Relaxed structures: Mg2SSe

Films of Mg2SSe with (110) faces were cut to different thicknesses. Each has the bulk's composition, and bare surfaces. Indices refer to the conventional cell of the ordered crystal (P4/mmm). On the cubic axes of the simpler crystal in which S and Se aren't told apart, (110) is of the type {100}. The in-plane lattice was held at the bulk's, and all atoms relaxed.

The (110) surface of Mg2SSe (P4/mmm), 5.3 Å film, relaxed in r2SCAN (VASP):
8
Lattice="5.33 0 0 0 5.3355 0 0 0 15.6602" pbc="T T F"
Se 2.665 2.668 6.27
S 0 0 6.469
Mg 2.665 0 6.715
Mg 0 2.668 6.715
Mg 0 0 8.945
Mg 2.665 2.668 8.945
S 0 2.668 9.191
Se 2.665 0 9.39

The (110) surface of Mg2SSe (P4/mmm), 5.3 Å film, relaxed in PBEsol (VASP):
8
Lattice="5.315 0 0 0 5.3203 0 0 0 15.6602" pbc="T T F"
Se 2.658 2.66 6.257
S 0 0 6.462
Mg 2.658 0 6.731
Mg 0 2.66 6.723
Mg 0 0 8.937
Mg 2.658 2.66 8.929
S 0 2.66 9.198
Se 2.658 0 9.403

The (110) surface of Mg2SSe (P4/mmm), 8.0 Å film, relaxed in r2SCAN (VASP):
12
Lattice="5.33 0 0 0 5.3355 0 0 0 18.3203" pbc="T T F"
Se 2.665 2.668 6.307
S 0 0 6.535
Mg 2.665 0 6.551
Mg 0 2.668 6.673
Mg 0 0 9.16
Se 2.665 0 9.16
S 0 2.668 9.16
Mg 2.665 2.668 9.16
Mg 0 2.668 11.647
S 0 0 11.786
Mg 2.665 0 11.77
Se 2.665 2.668 12.013

The (110) surface of Mg2SSe (P4/mmm), 8.0 Å film, relaxed in PBEsol (VASP):
12
Lattice="5.315 0 0 0 5.3203 0 0 0 18.3203" pbc="T T F"
Se 2.658 2.66 6.313
S 0 0 6.54
Mg 2.658 0 6.553
Mg 0 2.66 6.679
Mg 0 0 9.16
Se 2.658 0 9.16
S 0 2.66 9.16
Mg 2.658 2.66 9.16
Mg 0 2.66 11.641
S 0 0 11.781
Mg 2.658 0 11.767
Se 2.658 2.66 12.007

The (110) surface of Mg2SSe (P4/mmm), 10.6 Å film, relaxed in r2SCAN (VASP):
16
Lattice="5.33 0 0 0 5.3355 0 0 0 20.9805" pbc="T T F"
Se 2.665 2.668 6.269
S 0 0 6.531
Mg 2.665 0 6.588
Mg 0 2.668 6.705
Mg 2.665 2.668 9.029
Mg 0 0 9.109
Se 2.665 0 9.205
S 0 2.668 9.194
S 0 0 11.786
Se 2.665 2.668 11.775
Mg 0 2.668 11.872
Mg 2.665 0 11.951
Mg 0 0 14.275
S 0 2.668 14.45
Mg 2.665 2.668 14.393
Se 2.665 0 14.711

The (110) surface of Mg2SSe (P4/mmm), 10.6 Å film, relaxed in PBEsol (VASP):
16
Lattice="5.315 0 0 0 5.3203 0 0 0 20.9805" pbc="T T F"
Se 2.658 2.66 6.264
S 0 0 6.542
Mg 2.658 0 6.606
Mg 0 2.66 6.721
Mg 2.658 2.66 9.013
Mg 0 0 9.113
Se 2.658 0 9.224
S 0 2.66 9.206
S 0 0 11.775
Se 2.658 2.66 11.757
Mg 0 2.66 11.867
Mg 2.658 0 11.967
Mg 0 0 14.259
S 0 2.66 14.439
Mg 2.658 2.66 14.375
Se 2.658 0 14.716

The (110) surface of Mg2SSe (P4/mmm), 13.3 Å film, relaxed in r2SCAN (VASP):
20
Lattice="5.33 0 0 0 5.3355 0 0 0 23.6406" pbc="T T F"
Se 2.665 2.668 6.274
S 0 0 6.537
Mg 2.665 0 6.554
Mg 0 2.668 6.705
Mg 0 0 9.138
Mg 2.665 2.668 9.06
Se 2.665 0 9.163
S 0 2.668 9.195
S 0 0 11.82
Mg 2.665 0 11.82
Mg 0 2.668 11.82
Se 2.665 2.668 11.82
S 0 2.668 14.446
Mg 0 0 14.502
Se 2.665 0 14.477
Mg 2.665 2.668 14.581
Mg 0 2.668 16.936
S 0 0 17.104
Mg 2.665 0 17.087
Se 2.665 2.668 17.366

The (110) surface of Mg2SSe (P4/mmm), 13.3 Å film, relaxed in PBEsol (VASP):
20
Lattice="5.315 0 0 0 5.3203 0 0 0 23.6406" pbc="T T F"
Se 2.658 2.66 6.277
S 0 0 6.554
Mg 2.658 0 6.564
Mg 0 2.66 6.726
Mg 2.658 2.66 9.056
Mg 0 0 9.151
Se 2.658 0 9.172
S 0 2.66 9.212
S 0 0 11.82
Mg 2.658 0 11.82
Mg 0 2.66 11.82
Se 2.658 2.66 11.82
S 0 2.66 14.429
Mg 0 0 14.489
Se 2.658 0 14.469
Mg 2.658 2.66 14.584
Mg 0 2.66 16.914
S 0 0 17.087
Mg 2.658 0 17.076
Se 2.658 2.66 17.364
